Crystal record: HfTaGa4 (Pmmm)

This crystal was built from HfVGa4 (Pmmm; itself made from HfB2 by substitution) by replacing V by Ta.

Method
We optimised the atoms and lattice with plane-wave PBE in GPAW, keeping the symmetry. For comparison we relaxed it with the machine-learned potential PET-OMat-S.

Computing times, on virtual CPUs of a shared server
Method | k-points | One run
PBE (GPAW) | 9×12×4 | 1.9 min on 2 CPUs
PET-OMat-S | n/a | under 1 s on 1 CPU
One run is the wall time to compute the 6-atom cell from scratch, at fixed geometry with those k-points, plus any analysis of its bands, orbitals and charges, which differs between methods.

The density of states is a broadened average over interpolated bands, and can be 20% or more from the value at the Fermi level itself.

Properties
Property | PBE | PET-OMat-S
Formation energy (eV/atom) | −0.130 | −0.129
Volume per atom (Å³) | 17.47 | 17.30
Bulk modulus (GPa) | n/a | 105
Density of states at E_F (states/eV per atom) | 0.42 | n/a

It has no band gap in PBE, and the states at the Fermi level are mainly Ta d and Hf d.

Stability
At 0 K, PET-OMat-S finds no imaginary vibration in a supercell of 48 atoms.

Structure
The crystal is orthorhombic (Pmmm). Its primitive cell in extended XYZ format, in Å:
6
Lattice="4.054 0 0 0 2.9142 0 0 0 8.8706" pbc="T T T"
Ta 0 0 0
Ga 2.027 1.457 1.381
Ga 0 1.457 2.937
Ga 0 1.457 5.934
Ga 2.027 1.457 7.49
Hf 2.027 0 4.435